Tetragonal SnCd2F6 from first principles

This crystal was modelled from PbCd2F6 (I4/mmm; itself made from CdF2 by substitution) by replacing Pb by Sn.

Method
VASP relaxed the cell in PBE, with PBE PAW potentials (F, Cd, Sn_d), a 520 eV cutoff, Gaussian smearing of 0.02 eV. That geometry also served for the hybrid HSE06@PBE (GPAW) and rSCAN (GPAW). A copy was also relaxed with the machine-learned potential PET-MAD-S 1.6.

Computing times, on virtual CPUs of a shared server
Method | k-points | One run
PBE (VASP) | 6×6×6 | not given
rSCAN (GPAW) | 6×6×6 | 19 min on 4 CPUs
HSE06@PBE (GPAW) | 3×3×3 | 9.4 min on 2 CPUs
PET-MAD-S 1.6 | n/a | under 1 s on 1 CPU
One run is the wall time to compute the 9-atom cell from scratch, at fixed geometry with those k-points, plus any analysis of its bands, orbitals and charges, which differs between methods.

The HSE06@PBE k-mesh misses a band edge, which was reached by a step of 0.29 eV along the PBE bands.

Structure
The crystal is tetragonal (I4/mmm). Its primitive cell in fractional coordinates:
a, b, c = 3.951, 3.951, 8.957 Å; α, β, γ = 102.74°, 77.26°, 90°
F 0.0901 0.4099 0.8199
F 0.9099 0.5901 0.1801
F 0.4099 0.0901 0.1801
F 0.25 0.25 0.5
F 0.75 0.75 0.5
F 0.5901 0.9099 0.8199
Cd 0.6706 0.3294 0.6589
Cd 0.3294 0.6706 0.3411
Sn 0 0 0

Cd has 8 F at 2.39 to 2.40 Å; Sn has 8 F at 2.50 Å.

Properties
Band gap (eV): PBE gives 1.57, HSE06@PBE gives 2.72, rSCAN gives 1.89
Formation energy (eV/atom): PBE gives −2.189, PET-MAD-S 1.6 gives −2.440
Volume per atom (Å³): PBE gives 14.76, PET-MAD-S 1.6 gives 13.99
Bulk modulus (GPa): PET-MAD-S 1.6 gives 98
Harmonic-mean electron mass (m_e): PBE gives 0.429

In PBE the gap is indirect; the valence edge is mainly Sn s and F p.

Stability
At 0 K, PET-MAD-S 1.6 finds it unstable, with imaginary vibration in a supercell of 36 atoms (down to 68i cm⁻¹).